Relaxed structures: K5H4F

In K5H4F, one F atom in 5 was replaced by O or Cl. All runs used one cell of 50 atoms, in which the atoms and the lattice relaxed.

K5H4F (Immm), relaxed in PBEsol:
{"group": "Immm", "cell": {"a": 3.906, "b": 5.522, "c": 19.582}, "sites": [["F", "2d", 0, 0.5, 0], ["H", "4j", 0, 0.5, 0.1979], ["H", "4j", 0, 0.5, 0.4017], ["K", "2a", 0, 0, 0], ["K", "4i", 0, 0, 0.2005], ["K", "4i", 0, 0, 0.4056]]}

K5H4F (Immm), relaxed in r2SCAN+D3(BJ):
{"group": "Immm", "cell": {"a": 3.901, "b": 5.511, "c": 19.542}, "sites": [["F", "2d", 0, 0.5, 0], ["H", "4j", 0, 0.5, 0.1977], ["H", "4j", 0, 0.5, 0.4016], ["K", "2a", 0, 0, 0], ["K", "4i", 0, 0, 0.2005], ["K", "4i", 0, 0, 0.4058]]}

O substituting for F in K5H4F (Immm), 1 in 5, spin-polarized, relaxed in HSE06:
{"group": "C2/m", "cell": {"a": 13.175, "b": 19.791, "c": 9.726, "beta": 119.62}, "sites": [["F", "4i", 0.0988, 0, 0.8989], ["F", "4i", 0.2022, 0.5, 0.2985], ["H", "4h", 0, 0.0987, 0.5], ["H", "4h", 0, 0.304, 0.5], ["H", "8j", 0.0999, 0.1982, 0.8999], ["H", "8j", 0.1, 0.4013, 0.9015], ["H", "8j", 0.1986, 0.0988, 0.2997], ["H", "8j", 0.2009, 0.3016, 0.3001], ["K", "2b", 0, 0.5, 0], ["K", "4g", 0, 0.0948, 0], ["K", "4g", 0, 0.2992, 0], ["K", "4i", 0.0995, 0, 0.3996], ["K", "4i", 0.2028, 0.5, 0.8041], ["K", "8j", 0.0996, 0.2008, 0.3998], ["K", "8j", 0.1034, 0.4052, 0.3967], ["K", "8j", 0.199, 0.0948, 0.8002], ["K", "8j", 0.1998, 0.3001, 0.7998], ["O", "2d", 0, 0.5, 0.5]]}

O substituting for F in K5H4F (Immm), 1 in 5, spin-polarized, relaxed in PBEsol:
{"group": "C2/m", "cell": {"a": 12.961, "b": 19.574, "c": 9.575, "beta": 119.49}, "sites": [["F", "4i", 0.0977, 0, 0.8971], ["F", "4i", 0.2023, 0.5, 0.2981], ["H", "4h", 0, 0.0987, 0.5], ["H", "4h", 0, 0.3017, 0.5], ["H", "8j", 0.1001, 0.1983, 0.8999], ["H", "8j", 0.1009, 0.4005, 0.9036], ["H", "8j", 0.1974, 0.0995, 0.2985], ["H", "8j", 0.2009, 0.3015, 0.3001], ["K", "2b", 0, 0.5, 0], ["K", "4g", 0, 0.0939, 0], ["K", "4g", 0, 0.2995, 0], ["K", "4i", 0.101, 0, 0.4008], ["K", "4i", 0.1975, 0.5, 0.7964], ["K", "8j", 0.0997, 0.4074, 0.4002], ["K", "8j", 0.1, 0.2006, 0.3999], ["K", "8j", 0.1992, 0.0941, 0.8], ["K", "8j", 0.1998, 0.3003, 0.8001], ["O", "2d", 0, 0.5, 0.5]]}

O substituting for F in K5H4F (Immm), 1 in 5, spin-polarized, relaxed in r2SCAN:
{"group": "C2/m", "cell": {"a": 13.113, "b": 19.684, "c": 9.68, "beta": 119.64}, "sites": [["F", "4i", 0.0983, 0.5, 0.3983], ["F", "4i", 0.2022, 0, 0.7984], ["H", "4g", 0, 0.1954, 0], ["H", "4g", 0, 0.4013, 0], ["H", "8j", 0.0999, 0.3022, 0.3998], ["H", "8j", 0.1002, 0.0986, 0.4017], ["H", "8j", 0.1985, 0.4013, 0.7996], ["H", "8j", 0.201, 0.1981, 0.8001], ["K", "2c", 0, 0, 0.5], ["K", "4h", 0, 0.2009, 0.5], ["K", "4h", 0, 0.4061, 0.5], ["K", "4i", 0.0999, 0.5, 0.9], ["K", "4i", 0.2033, 0, 0.3048], ["K", "8j", 0.0996, 0.299, 0.8998], ["K", "8j", 0.1032, 0.0939, 0.8969], ["K", "8j", 0.1989, 0.406, 0.3001], ["K", "8j", 0.1999, 0.1999, 0.3], ["O", "2a", 0, 0, 0]]}

O substituting for F in K5H4F (Immm), 1 in 5, spin-polarized, relaxed in r2SCAN+D3(BJ):
{"group": "C2/m", "cell": {"a": 12.996, "b": 19.5, "c": 9.593, "beta": 119.66}, "sites": [["F", "4i", 0.0982, 0.5, 0.3981], ["F", "4i", 0.2021, 0, 0.7983], ["H", "4g", 0, 0.1954, 0], ["H", "4g", 0, 0.4011, 0], ["H", "8j", 0.0999, 0.3021, 0.3998], ["H", "8j", 0.1002, 0.0989, 0.4017], ["H", "8j", 0.1986, 0.401, 0.7997], ["H", "8j", 0.201, 0.1981, 0.8], ["K", "2c", 0, 0, 0.5], ["K", "4h", 0, 0.2009, 0.5], ["K", "4h", 0, 0.4056, 0.5], ["K", "4i", 0.1001, 0.5, 0.9004], ["K", "4i", 0.2036, 0, 0.3051], ["K", "8j", 0.0996, 0.299, 0.8998], ["K", "8j", 0.103, 0.0942, 0.8968], ["K", "8j", 0.1989, 0.4056, 0.3001], ["K", "8j", 0.1998, 0.1999, 0.3], ["O", "2a", 0, 0, 0]]}

Cl substituting for F in K5H4F (Immm), 1 in 5, relaxed in HSE06:
{"group": "C2/m", "cell": {"a": 13.265, "b": 19.988, "c": 9.79, "beta": 119.6}, "sites": [["Cl", "2d", 0, 0.5, 0.5], ["F", "4i", 0.0959, 0, 0.8957], ["F", "4i", 0.2044, 0.5, 0.2975], ["H", "4h", 0, 0.0982, 0.5], ["H", "4h", 0, 0.2993, 0.5], ["H", "8j", 0.0999, 0.1978, 0.9002], ["H", "8j", 0.1011, 0.4004, 0.9062], ["H", "8j", 0.1963, 0.0992, 0.2982], ["H", "8j", 0.2028, 0.2992, 0.299], ["K", "2b", 0, 0.5, 0], ["K", "4g", 0, 0.0956, 0], ["K", "4g", 0, 0.2974, 0], ["K", "4i", 0.1014, 0, 0.4009], ["K", "4i", 0.2144, 0.5, 0.8219], ["K", "8j", 0.0979, 0.2, 0.3987], ["K", "8j", 0.1096, 0.3982, 0.39], ["K", "8j", 0.197, 0.0951, 0.7986], ["K", "8j", 0.1986, 0.3009, 0.7989]]}

Cl substituting for F in K5H4F (Immm), 1 in 5, relaxed in PBEsol:
{"group": "C2/m", "cell": {"a": 13.098, "b": 19.737, "c": 9.666, "beta": 119.61}, "sites": [["Cl", "2d", 0, 0.5, 0.5], ["F", "4i", 0.0953, 0, 0.8949], ["F", "4i", 0.2042, 0.5, 0.2974], ["H", "4h", 0, 0.0983, 0.5], ["H", "4h", 0, 0.2998, 0.5], ["H", "8j", 0.0999, 0.1976, 0.9002], ["H", "8j", 0.101, 0.4004, 0.9061], ["H", "8j", 0.1966, 0.0992, 0.2984], ["H", "8j", 0.2031, 0.299, 0.2987], ["K", "2b", 0, 0.5, 0], ["K", "4g", 0, 0.0954, 0], ["K", "4g", 0, 0.2972, 0], ["K", "4i", 0.1016, 0, 0.4012], ["K", "4i", 0.2145, 0.5, 0.8221], ["K", "8j", 0.098, 0.2001, 0.3988], ["K", "8j", 0.1097, 0.3983, 0.3898], ["K", "8j", 0.1969, 0.095, 0.7986], ["K", "8j", 0.1985, 0.301, 0.799]]}

Cl substituting for F in K5H4F (Immm), 1 in 5, relaxed in r2SCAN:
{"group": "C2/m", "cell": {"a": 13.202, "b": 19.896, "c": 9.742, "beta": 119.61}, "sites": [["Cl", "2d", 0, 0.5, 0.5], ["F", "4i", 0.0949, 0, 0.8943], ["F", "4i", 0.2042, 0.5, 0.2973], ["H", "4h", 0, 0.098, 0.5], ["H", "4h", 0, 0.3, 0.5], ["H", "8j", 0.0999, 0.1972, 0.9002], ["H", "8j", 0.1011, 0.4006, 0.9064], ["H", "8j", 0.1966, 0.099, 0.2984], ["H", "8j", 0.2033, 0.2991, 0.2986], ["K", "2b", 0, 0.5, 0], ["K", "4g", 0, 0.0947, 0], ["K", "4g", 0, 0.2971, 0], ["K", "4i", 0.1018, 0, 0.4014], ["K", "4i", 0.215, 0.5, 0.8229], ["K", "8j", 0.098, 0.2001, 0.3988], ["K", "8j", 0.1101, 0.3987, 0.3893], ["K", "8j", 0.1967, 0.0943, 0.7985], ["K", "8j", 0.1984, 0.3011, 0.799]]}

Cl substituting for F in K5H4F (Immm), 1 in 5, relaxed in r2SCAN+D3(BJ):
{"group": "C2/m", "cell": {"a": 13.077, "b": 19.708, "c": 9.65, "beta": 119.6}, "sites": [["Cl", "2a", 0, 0, 0], ["F", "4i", 0.0941, 0.5, 0.3932], ["F", "4i", 0.2039, 0, 0.797], ["H", "4g", 0, 0.1998, 0], ["H", "4g", 0, 0.4017, 0], ["H", "8j", 0.0999, 0.3027, 0.4002], ["H", "8j", 0.101, 0.0996, 0.4063], ["H", "8j", 0.1969, 0.4008, 0.7985], ["H", "8j", 0.2036, 0.2013, 0.7983], ["K", "2c", 0, 0, 0.5], ["K", "4h", 0, 0.2029, 0.5], ["K", "4h", 0, 0.4049, 0.5], ["K", "4i", 0.1023, 0.5, 0.902], ["K", "4i", 0.2152, 0, 0.3234], ["K", "8j", 0.098, 0.2999, 0.8988], ["K", "8j", 0.1101, 0.1019, 0.8891], ["K", "8j", 0.1966, 0.4052, 0.2984], ["K", "8j", 0.1982, 0.1988, 0.2991]]}
